Crystal record: C2H4As4 (Cc)

C2H4As4 was derived from C2H4N4 (Cc) by replacing N by As.

We optimised the atoms and lattice with plane-wave rVV10 in our DFT code, keeping the symmetry. We then ran the hybrid HSE06+D3(BJ) (our DFT code) and TM (VASP) on the result.

Computing times, on virtual CPUs of a shared AMD EPYC server
Method | k-points | One run
rVV10 (our DFT code) | 4×4×3 | 57 s on 1 CPU
TM (VASP) | 4×4×3 | not given
r2SCAN+D3(BJ) (VASP) | 4×4×3 | not given
TPSSh (VASP) | 2×2×2 | not given
HSE06+D3(BJ) (our DFT code) | 3×3×2 | 72 s on 2 CPUs
One run is the wall time to compute the 20-atom cell from scratch, at fixed geometry with those k-points, plus any analysis of its bands, orbitals and charges, which differs between methods. Semilocal runs correct the energies, forces and stresses of HSE06+D3(BJ) (our DFT code) for a coarse k-mesh, and a single run's time leaves them out.

An atom moved by 1.6 Å as the cell relaxed, so its bonds may not be those that it was built with. The cell's proportions changed by 48% as it relaxed. The formation energy's elemental references include diamond-cubic C. TM is Tao and Mo's meta-GGA, which comes from an expansion of the density matrix. TM typically makes a semiconductor's gap 1.0 eV too narrow. The HSE06+D3(BJ) k-mesh is coarse, which can put its gap about 0.05 eV off.

data_C2H4As4
_symmetry_space_group_name_H-M 'Cc'
_symmetry_Int_Tables_number 9
_cell_length_a 6.251
_cell_length_b 15.111
_cell_length_c 6.842
_cell_angle_alpha 90
_cell_angle_beta 96.75
_cell_angle_gamma 90
loop_
_atom_site_label
_atom_site_fract_x
_atom_site_fract_y
_atom_site_fract_z
H1 0.1973 0.2498 0.4984
H2 0.4488 0.2305 0.8529
H3 0.4618 0.2306 0.1137
H4 0.25 0.0612 0.7625
C1 0.0939 0.3895 0.4912
C2 0.0485 0.2893 0.4896
As1 0.3135 0.0456 0.9846
As2 0.4794 0.1062 0.469
As3 0.2663 0.4138 0.2592
As4 0.2787 0.5815 0.2534

Method | Band gap (eV) | Formation energy (eV/atom) | Volume per atom (Å³) | Harmonic-mean electron mass (m_e)
rVV10 | 1.39 | 0.090 | 16.05 | 0.742
HSE06+D3(BJ) | 2.12 | n/a | n/a | 0.680
TM | 1.52 | n/a | n/a | 0.742

In rVV10 the gap is indirect; the valence edge is mainly As p; the conduction edge is mainly As p.

At 0 K, rVV10 finds almost no stiffness against one strain. In rVV10 it is unstable against its elements.